Relaxed structures: InTe

A uniaxial stress strained InTe along [110]. Positive strain is tensile. The atoms and the rest of the lattice relaxed, so that the only stress is the imposed one.

InTe (I4/mcm), -0.75% uniaxial strain along [110], relaxed in PBE (GPAW):
{"group": "Fmmm", "cell": {"a": 7.207, "b": 12.066, "c": 12.175}, "sites": [["In", "8f", 0.25, 0.25, 0.25], ["In", "8g", 0.2499, 0, 0], ["Te", "8h", 0, 0.1829, 0.5], ["Te", "8i", 0, 0, 0.1817]]}

InTe (I4/mcm), -1.5% uniaxial strain along [110], relaxed in PBE (GPAW):
{"group": "Fmmm", "cell": {"a": 7.216, "b": 11.975, "c": 12.194}, "sites": [["In", "8f", 0.25, 0.25, 0.25], ["In", "8g", 0.2497, 0, 0], ["Te", "8h", 0, 0.1839, 0.5], ["Te", "8i", 0, 0, 0.1815]]}

InTe (I4/mcm), -2.25% uniaxial strain along [110], relaxed in PBE (GPAW):
{"group": "Fmmm", "cell": {"a": 7.227, "b": 11.884, "c": 12.214}, "sites": [["In", "8f", 0.25, 0.25, 0.25], ["In", "8g", 0.2495, 0, 0], ["Te", "8h", 0, 0.1849, 0.5], ["Te", "8i", 0, 0, 0.1812]]}

InTe (I4/mcm), -2.25% uniaxial strain along [110], other dimensions held, relaxed in PBE (GPAW):
{"group": "Fmmm", "cell": {"a": 7.199, "b": 11.884, "c": 12.157}, "sites": [["In", "8f", 0.25, 0.25, 0.25], ["In", "8g", 0.2496, 0, 0], ["Te", "8h", 0, 0.1853, 0.5], ["Te", "8i", 0, 0, 0.1822]]}
